CrNbO2S2 (Cmmm)

This crystal was derived from CrVO2S2 (Cmmm; itself made from CrO2 by substitution) by replacing V by Nb.

VASP relaxed the cell in PBE, with PBE PAW potentials (O, S, Cr_pv, Nb_sv), a 520 eV cutoff, Gaussian smearing of 0.1 eV. A copy was also relaxed with the machine-learned potential MACE-MPA-0.

Computing times, on virtual CPUs of a shared server
Method | k-points | One run
PBE (VASP) | 8×8×13 | 5 min on 4 CPUs
MACE-MPA-0 | n/a | under 1 s on 1 CPU
One run is the wall time to compute the 6-atom cell from scratch, at fixed geometry with those k-points, plus any analysis of its bands, orbitals and charges, which differs between methods.

The density of states is a broadened average over interpolated bands, and can be 20% or more from the value at the Fermi level itself. The formation energy's elemental references include the S8 molecule. Bulk CrNbO2S2 was computed with parallel spins. At its relaxed geometry under PBE, one antiparallel start ends about 25 meV per magnetic atom higher, and no other order was tried.

Method | Formation energy (eV/atom) | Spin moment per atom (μB) | Volume per atom (Å³) | Density of states at E_F (states/eV per atom)
PBE | −1.418 | 0.46 | 14.46 | 0.40
MACE-MPA-0 | n/a | n/a | 15.36 | n/a

It has no band gap in PBE, and the states at the Fermi level are mainly Cr d and S p.

At 0 K, MACE-MPA-0 finds it unstable, with imaginary vibration at the zone centre (down to 102i cm⁻¹).

The crystal is orthorhombic (Cmmm). Its primitive cell in extended XYZ format, in Å:
6
Lattice="3.2713 -4.2649 0 3.2713 4.2649 0 0 0 3.1099" pbc="T T T"
O 2.019 0 1.555
O 4.524 0 1.555
S 3.271 -2.399 0
S 3.271 2.399 0
Nb 0 0 1.555
Cr 3.271 0 0